Computed properties of Hf9Sn2Ge (P-3m1)

Hf9Sn2Ge was modelled from Ti3Sn (Pm-3m) by replacing Ti by Hf, then replacing 33.3% of the Sn by Ge in an ordered pattern.

Method
We optimised the atoms and lattice with plane-wave r2SCAN in our DFT code, keeping the symmetry. For comparison we relaxed it with the hybrid HSE06 (our DFT code) and PBEsol (our DFT code).

Computing times, on virtual CPUs of a shared AMD EPYC server
Method | k-points | One run
r2SCAN (our DFT code) | 6×6×4 | 94 s on 1 CPU
PBEsol (our DFT code) | 6×6×4 | 60 s on 1 CPU
SCAN (VASP) | 6×6×4 | not given
TM (VASP) | 6×6×4 | not given
HSE03 (our DFT code) | 6×6×4 | 61 s on 12 CPUs
HSE06 (our DFT code) | 6×6×4 | 62 s on 12 CPUs
One run is the wall time to compute the 12-atom cell from scratch, at fixed geometry with those k-points, plus any analysis of its bands, orbitals and charges, which differs between methods.

HSE06 tends to make a metal's bands too wide and its moments too large, so a GGA is often nearer to measurement. The density of states is a broadened average over interpolated bands, and can be 20% or more from the value at the Fermi level itself.

Structure
The crystal is trigonal (P-3m1). Its primitive cell in POSCAR format:
Hf9Sn2Ge
1.0
4.3777 0 4.3777
0 4.3777 4.3777
-4.3675 -4.3675 4.3675
Hf Ge Sn
9 1 2
Direct
0 0.5 0
0.3279 0.836 0.3269
0.6721 0.164 0.6731
0.5 0 0
0.836 0.3279 0.3269
0.164 0.6721 0.6731
0.164 0.164 0.6731
0.5 0.5 0
0.836 0.836 0.3269
0 0 0
0.3333 0.3333 0.3382
0.6667 0.6667 0.6618

Stability
At 0 K, r2SCAN finds no imaginary vibration at the zone centre. Its r2SCAN energy of mixing from Hf3Sn and Hf3Ge in the Pm-3m structure is +9 meV/atom.

Properties
Formation energy (eV/atom): r2SCAN gives −0.261, HSE06 gives −0.241, PBEsol gives −0.301
Volume per atom (Å³): r2SCAN gives 20.93, HSE06 gives 21.15, PBEsol gives 20.36
Bulk modulus (GPa): PBEsol gives 121
Density of states within 0.4 eV of E_F (states/eV per atom): r2SCAN gives 0.87, HSE06 gives 0.69, PBEsol gives 0.98
Shear modulus (GPa): PBEsol gives 52

It has no band gap in r2SCAN, and the states at the Fermi level are mainly Hf d. It has none in HSE03 or HSE06 either. The machine-learned potential PET-OMat-S disagrees on the shear modulus, giving 35 GPa.